Relaxed structures: Sn2ZrTiO6

In Sn2ZrTiO6, one Zr atom in 4 was replaced by In or Hf. All runs used one cell of 40 atoms, in which the atoms and the lattice relaxed.

In substituting for Zr in Sn2ZrTiO6 (R3m), 1 in 4, relaxed in PBE (VASP):
{"group": "R3m", "cell": {"a": 11.568, "c": 14.491}, "sites": [["In", "3a", 0, 0, 0.0135], ["O", "9b", 0.0771, 0.1542, 0.4095], ["O", "9b", 0.0827, 0.1655, 0.9034], ["O", "9b", 0.1701, 0.0851, 0.5704], ["O", "9b", 0.1869, 0.0935, 0.079], ["O", "18c", 0.004, 0.2523, 0.2388], ["O", "18c", 0.0114, 0.2547, 0.7437], ["Sn", "3a", 0, 0, 0.2991], ["Sn", "3a", 0, 0, 0.7968], ["Sn", "9b", 0.0042, 0.5021, 0.7934], ["Sn", "9b", 0.1686, 0.3372, 0.6336], ["Ti", "3a", 0, 0, 0.5144], ["Ti", "9b", 0.168, 0.336, 0.8475], ["Zr", "9b", 0.1671, 0.3342, 0.3472]]}

Hf substituting for Zr in Sn2ZrTiO6 (R3m), 1 in 4, relaxed in PBE (VASP):
{"group": "R3m", "cell": {"a": 11.541, "c": 14.437}, "sites": [["Hf", "3a", 0, 0, 0.0131], ["O", "9b", 0.0772, 0.1543, 0.4109], ["O", "9b", 0.0813, 0.1627, 0.9061], ["O", "9b", 0.1701, 0.085, 0.572], ["O", "9b", 0.1777, 0.0888, 0.0771], ["O", "18c", 0.003, 0.2515, 0.2386], ["O", "18c", 0.0126, 0.2563, 0.7446], ["Sn", "3a", 0, 0, 0.2967], ["Sn", "3a", 0, 0, 0.7928], ["Sn", "9b", 0.0006, 0.5003, 0.793], ["Sn", "9b", 0.1672, 0.3345, 0.6303], ["Ti", "3a", 0, 0, 0.5144], ["Ti", "9b", 0.0001, 0.5, 0.5144], ["Zr", "9b", 0.1668, 0.3336, 0.348]]}
